Relaxed structures: RuCoAl2

In RuCoAl2, every Ru atom was replaced by Cu or Ir. Each began in the structure of RuCoAl2, and the atoms and the lattice relaxed within its symmetry.

RuCoAl2 (P4/mmm), relaxed in PBE (VASP):
{"group": "P4/mmm", "cell": {"a": 2.94, "c": 5.853}, "sites": [["Al", "2g", 0, 0, 0.2577], ["Co", "1d", 0.5, 0.5, 0.5], ["Ru", "1c", 0.5, 0.5, 0]]}

RuCoAl2 (P4/mmm), relaxed in PBEsol (GPAW):
{"group": "P4/mmm", "cell": {"a": 2.917, "c": 5.812}, "sites": [["Al", "2g", 0, 0, 0.2584], ["Co", "1d", 0.5, 0.5, 0.5], ["Ru", "1c", 0.5, 0.5, 0]]}

CuCoAl2 (P4/mmm), spin-polarized, relaxed in PBE (VASP):
{"group": "P4/mmm", "cell": {"a": 2.893, "c": 5.975}, "sites": [["Al", "2g", 0, 0, 0.2664], ["Co", "1d", 0.5, 0.5, 0.5], ["Cu", "1c", 0.5, 0.5, 0]]}

IrCoAl2 (P4/mmm), spin-polarized, relaxed in PBE (VASP):
{"group": "P4/mmm", "cell": {"a": 2.951, "c": 5.839}, "sites": [["Al", "2g", 0, 0, 0.2651], ["Co", "1d", 0.5, 0.5, 0.5], ["Ir", "1c", 0.5, 0.5, 0]]}
